Tetragonal La2Ir4GaSn3 from first principles

This crystal was derived from La2Ir4GaSi3 (P-4m2) by replacing Si by Sn.

Structure relaxed by r2SCAN in our DFT code. Relaxed separately: the hybrid HSE06 (our DFT code), PBEsol (our DFT code) and the machine-learned potential SevenNet-0.

Computing times, on virtual CPUs of a shared AMD EPYC server
Method | k-points | One run
r2SCAN (our DFT code) | 7×7×3 | 70 s on 1 CPU
r2SCAN (GPAW) | 7×7×3 | not given
PBEsol (our DFT code) | 7×7×3 | 38 s on 1 CPU
TASK (VASP) | 7×7×3 | not given
r2SCAN+SOC (our DFT code) | 7×7×3 | 78 s on 2 CPUs
HSE06 (our DFT code) | 7×7×3 | 73 s on 6 CPUs
SevenNet-0 | n/a | under 1 s on 1 CPU
One run is the wall time to compute the 10-atom cell from scratch, at fixed geometry with those k-points, plus any analysis of its bands, orbitals and charges, which differs between methods.

HSE06 tends to make a metal's bands too wide and its moments too large, so a GGA is often nearer to measurement. The density of states is a broadened average over interpolated bands, and can be 20% or more from the value at the Fermi level itself.

The crystal is tetragonal (P-4m2). Its primitive cell in POSCAR format:
La2Ir4GaSn3
1.0
4.4232 0 0
0 4.4232 0
0 0 10.8648
Sn Ga La Ir
3 1 2 4
Direct
0 0 0.5
0 0.5 0.8683
0.5 0 0.1317
0.5 0.5 0.5
0 0.5 0.2552
0.5 0 0.7448
0 0 0
0.5 0.5 0
0 0.5 0.6283
0.5 0 0.3717

Property | Method and value
Formation energy (eV/atom) | r2SCAN gives −0.686, HSE06 gives −0.743, PBEsol gives −0.594, SevenNet-0 gives −0.635
Volume per atom (Å³) | r2SCAN gives 21.26, HSE06 gives 21.08, PBEsol gives 20.83, SevenNet-0 gives 21.73
Bulk modulus (GPa) | PBEsol gives 141, SevenNet-0 gives 120
Density of states at E_F (states/eV per atom) | r2SCAN gives 0.64, HSE06 gives 0.56, PBEsol gives 0.66
Highest phonon at Γ (cm⁻¹) | PBEsol gives 229, SevenNet-0 gives 209

It has no band gap in r2SCAN. It has none in HSE06 either.

At 0 K, PBEsol finds no imaginary vibration at the zone centre.